Computed properties of Fe4NiPtB6 (C2/m)

Fe4NiPtB6 was modelled from Fe2NiB3 (Cmcm; itself made from FeB by substitution) by making a 2 + 2 superlattice of Ni and Pt (001) planes (on the ordered crystal's own axes).

Method
The geometry is from PBE (420 eV cutoff) under symmetry constraints. Values from the machine-learned potential MACE-MPA-0 follow a separate relaxation.

Computing times, on virtual CPUs of a shared Intel Xeon (Granite Rapids) server
Method | k-points | One run
PBE | 10×10×2 | 2.4 min on 16 CPUs
MACE-MPA-0 | n/a | under 1 s on 1 CPU
One run is the wall time to compute the 24-atom cell from scratch, at fixed geometry with those k-points, plus any analysis of its bands, orbitals and charges, which differs between methods.

The density of states is a broadened average over interpolated bands, and can be 20% or more from the value at the Fermi level itself. Bulk Fe4NiPtB6 (2 + 2 superlattice) was computed with parallel spins. At its relaxed geometry under PBE, the lower of two antiparallel starts ends within 15 meV per magnetic atom, so the true order is left open. A review of the runs doubts the density of states, as the average over energy may be far from the value at the Fermi level itself, and can even change the other way.

Properties
Formation energy (eV/atom): PBE gives −0.248, MACE-MPA-0 gives −0.209
Spin moment per atom (μB): PBE gives 0.24
Volume per atom (Å³): PBE gives 8.45, MACE-MPA-0 gives 8.43
Bulk modulus (GPa): MACE-MPA-0 gives 247
Density of states within 0.4 eV of E_F (states/eV per atom): PBE gives 0.55

It has no band gap in PBE, and the states at the Fermi level are mainly Fe d.

Stability
At 0 K, MACE-MPA-0 finds no imaginary vibration at the zone centre.

Structure
Monoclinic, C2/m (No. 12), with a = 7.374 Å, b = 2.930 Å, c = 18.764 Å, β = 90.0°
B 4i (0.426, 0, 0.4629), 4i (0.573, 0, 0.0383), 4i (0.572, 0, 0.3693), 4i (0.431, 0, 0.1193), 4i (0.427, 0, 0.2764), 4i (0.574, 0, 0.2008)
Fe 4i (0.137, 0, 0.4572), 4i (0.860, 0, 0.0419), 4i (0.136, 0, 0.2805), 4i (0.141, 0, 0.8043)
Pt 4i (0.144, 0, 0.6311)
Ni 4i (0.143, 0, 0.1189)